Computed properties of Ti3RuSc2O9 (P-3m1)

Ti3RuSc2O9 was built from Bi3RuFe2O9 (P-3m1; itself made from BiFeO3 by substitution) by replacing Fe by Sc, then replacing Bi by Ti.

We optimised the atoms and lattice with plane-wave r2SCAN in our DFT code, keeping the symmetry. For comparison we relaxed it with the machine-learned potential MACE-MPA-0.

Computing times, on virtual CPUs of a shared AMD EPYC server
Method | k-points | One run
r2SCAN (our DFT code) | 6×6×4 | 1.7 min on 1 CPU
r2SCAN (VASP) | 6×6×4 | not given
r2SCAN (our DFT code, second run) | 6×6×4 | 1.9 min on 2 CPUs
HSE06 (VASP) | 4×4×3 | not given
MACE-MPA-0 | n/a | under 1 s on 1 CPU
One run is the wall time to compute the 15-atom cell from scratch, at fixed geometry with those k-points, plus any analysis of its bands, orbitals and charges, which differs between methods.

A machine-learned potential finds that this structure, once disturbed, distorts and gains at least 637 meV per atom. r2SCAN tends to overstate a metal's moments. r2SCAN often misses the gap of magnetic compounds like this one. The density of states is a broadened average over interpolated bands, and can be 20% or more from the value at the Fermi level itself. Bulk Ti3RuSc2O9 was computed with parallel spins. At its relaxed geometry under PBEsol, one antiparallel start ends within 15 meV per magnetic atom, so the true order is left open. That test may not hold for r2SCAN, which finds much larger moments.

The crystal is trigonal, P-3m1 (No. 164), with a = 5.698 Å, c = 6.720 Å. Its sites are O 6i (0.2916, 0.1458, 0.192), 3f (0, 1/2, 1/2); Sc 2d (2/3, 1/3, 0.267); Ru 1a (0, 0, 0); Ti 2d (1/3, 2/3, 0.336), 1b (0, 0, 1/2).

Property | Method and value
Formation energy (eV/atom) | r2SCAN gives −2.209, MACE-MPA-0 gives −2.115
Spin moment per atom (μB) | r2SCAN gives 0.43
Volume per atom (Å³) | r2SCAN gives 12.60, MACE-MPA-0 gives 12.79
Density of states within 0.4 eV of E_F (states/eV per atom) | r2SCAN gives 0.45

It has no band gap in r2SCAN, and the states at the Fermi level are mainly Ti d and Ru d. In VASP, r2SCAN converged to another spin state. The hybrid HSEsol in our DFT code has no result, as its electronic state failed the program's own checks. The hybrid HSE06 in our DFT code has no result, as its electronic state failed the program's own checks.

At 0 K, MACE-MPA-0 finds it unstable, with imaginary vibration at the zone centre (down to 257i cm⁻¹).